Relaxed structures: Al4PAs3

In Al4PAs3, one Al atom in 16 (next to 4 As) was replaced by Be or Cd. All runs used one cell of 32 atoms, in which the atoms and the lattice relaxed.

Al4PAs3 (P-4m2), relaxed in HSE06:
{"group": "P-4m2", "cell": {"a": 3.981, "c": 11.258}, "sites": [["Al", "2g", 0, 0.5, 0.1273], ["Al", "2g", 0, 0.5, 0.6185], ["As", "1a", 0, 0, 0], ["As", "2f", 0.5, 0.5, 0.2544], ["P", "1d", 0, 0, 0.5]]}

Be substituting for Al (next to 4 As) in Al4PAs3 (P-4m2), 1 in 16, relaxed in r2SCAN:
32
Lattice="0 7.8898 0 -7.8997 0 0 3.9498 3.9449 11.2591" pbc="T T T"
As -3.95 0.008 -0.001
As -3.95 3.936 -0.001
As 0 0.111 0.092
As 0 3.834 0.092
Be 0 1.972 1.442
Al -3.95 5.917 1.434
Al 0 5.917 1.405
Al -3.95 1.972 1.467
As -6.034 1.972 2.767
As -1.866 1.972 2.767
As -5.933 5.917 2.861
As -1.967 5.917 2.861
Al -5.936 3.903 4.262
Al -1.964 3.903 4.262
Al -5.936 7.931 4.262
Al -1.964 7.931 4.262
P -3.95 3.931 5.601
P 0 3.936 5.631
P -3.95 7.904 5.601
P 0 7.899 5.631
Al -3.95 5.917 6.933
Al 0 5.917 6.961
Al -3.95 9.862 6.963
Al 0 9.862 6.993
As -1.983 5.917 8.393
As 1.983 5.917 8.393
As -1.989 9.862 8.424
As 1.989 9.862 8.424
Al -2.016 3.957 9.862
Al 2.016 3.957 9.862
Al -2.016 7.878 9.862
Al 2.016 7.878 9.862

Be substituting for Al (next to 4 As) in Al4PAs3 (P-4m2), 1 in 16, relaxed in PBEsol:
32
Lattice="0 7.8823 0 -7.8851 0 0 3.9426 3.9412 11.2414" pbc="T T T"
As 0 0.126 0.11
As 0 3.815 0.11
Be 0 1.971 1.438
Al -3.943 5.912 1.433
Al 0 5.912 1.394
Al -3.943 1.971 1.474
As -6.038 1.971 2.752
As -1.847 1.971 2.752
As -5.925 5.912 2.86
As -1.96 5.912 2.86
Al -5.927 3.894 4.254
Al -1.959 3.894 4.254
Al -5.927 7.929 4.254
Al -1.959 7.929 4.254
P -3.943 3.924 5.587
P 0 3.931 5.623
P -3.943 7.899 5.587
P 0 7.893 5.623
Al -3.943 5.912 6.912
Al 0 5.912 6.945
Al -3.943 9.853 6.947
Al 0 9.853 6.983
As -1.981 5.912 8.377
As 1.981 5.912 8.377
As -1.988 9.853 8.415
As 1.988 9.853 8.415
Al -2.019 3.955 9.849
Al 2.019 3.955 9.849
Al -2.019 7.868 9.849
Al 2.019 7.868 9.849
As 0 3.953 11.24
As 0 7.871 11.24

Cd substituting for Al (next to 4 As) in Al4PAs3 (P-4m2), 1 in 16, relaxed in r2SCAN:
32
Lattice="0 7.9348 0 -7.9665 0 0 3.9833 3.9674 11.4078" pbc="T T T"
As -3.983 3.972 0.005
As -3.983 7.931 0.005
Al -3.983 1.984 1.452
Cd 0 1.984 1.453
Al -3.983 5.951 1.452
Al 0 5.951 1.489
As -5.963 5.951 2.901
As -2.003 5.951 2.901
As -5.875 1.984 3.002
As -2.091 1.984 3.002
Al -5.947 3.985 4.379
Al -2.02 3.985 4.379
Al -5.947 7.917 4.379
Al -2.02 7.917 4.379
P 0 3.987 5.681
P 0 7.915 5.681
P -3.983 4 5.757
P -3.983 7.902 5.757
Al 0 9.919 6.987
Al -3.983 5.951 7.124
Al 0 5.951 7.058
Al -3.983 9.919 7.059
As -1.956 9.919 8.448
As 1.956 9.919 8.448
As -1.973 5.951 8.528
As 1.973 5.951 8.528
Al -1.963 3.937 9.93
Al 1.963 3.937 9.93
Al -1.963 7.965 9.93
Al 1.963 7.965 9.93
As -3.983 8.053 11.288
As -3.983 11.784 11.288

Cd substituting for Al (next to 4 As) in Al4PAs3 (P-4m2), 1 in 16, relaxed in PBEsol:
32
Lattice="0 7.9259 0 -7.9517 0 0 3.9759 3.963 11.3948" pbc="T T T"
As -3.976 3.968 0.006
As -3.976 7.921 0.006
Al -3.976 1.981 1.449
Cd 0 1.981 1.449
Al -3.976 5.944 1.452
Al 0 5.944 1.484
As -5.952 5.944 2.899
As -2 5.944 2.899
As -5.874 1.981 2.994
As -2.078 1.981 2.994
Al -5.935 3.981 4.376
Al -2.017 3.981 4.376
Al -5.935 7.908 4.376
Al -2.017 7.908 4.376
P 0 3.984 5.672
P 0 7.905 5.672
P -3.976 3.996 5.751
P -3.976 7.893 5.751
Al 0 5.944 7.046
Al -3.976 9.907 7.047
Al 0 9.907 6.971
Al -3.976 5.944 7.117
As -1.952 9.907 8.435
As 1.952 9.907 8.435
As -1.968 5.944 8.519
As 1.968 5.944 8.519
Al -1.961 3.932 9.919
Al 1.961 3.932 9.919
Al -1.961 7.957 9.919
Al 1.961 7.957 9.919
As -3.976 8.032 11.285
As -3.976 11.783 11.285

Cd substituting for Al (next to 4 As) in Al4PAs3 (P-4m2), 1 in 16, relaxed in HSE06:
32
Lattice="0 7.9348 0 -7.9624 0 0 3.9812 3.9674 11.4315" pbc="T T T"
As -3.981 3.973 0.004
As -3.981 7.929 0.004
Al -3.981 1.984 1.451
Cd 0 1.984 1.456
Al -3.981 5.951 1.455
Al 0 5.951 1.498
As -5.958 5.951 2.911
As -2.004 5.951 2.911
As -5.869 1.984 3.013
As -2.093 1.984 3.013
Al -5.942 3.987 4.393
Al -2.02 3.987 4.393
Al -5.942 7.916 4.393
Al -2.02 7.916 4.393
P 0 3.988 5.692
P 0 7.914 5.692
P -3.981 4 5.772
P -3.981 7.902 5.772
Al 0 9.919 6.996
Al -3.981 5.951 7.139
Al 0 5.951 7.07
Al -3.981 9.919 7.071
As -1.971 5.951 8.545
As 1.971 5.951 8.545
As -1.954 9.919 8.462
As 1.954 9.919 8.462
Al -1.96 3.935 9.946
Al 1.96 3.935 9.946
Al -1.96 7.967 9.946
Al 1.96 7.967 9.946
As -3.981 8.059 11.307
As -3.981 11.778 11.307
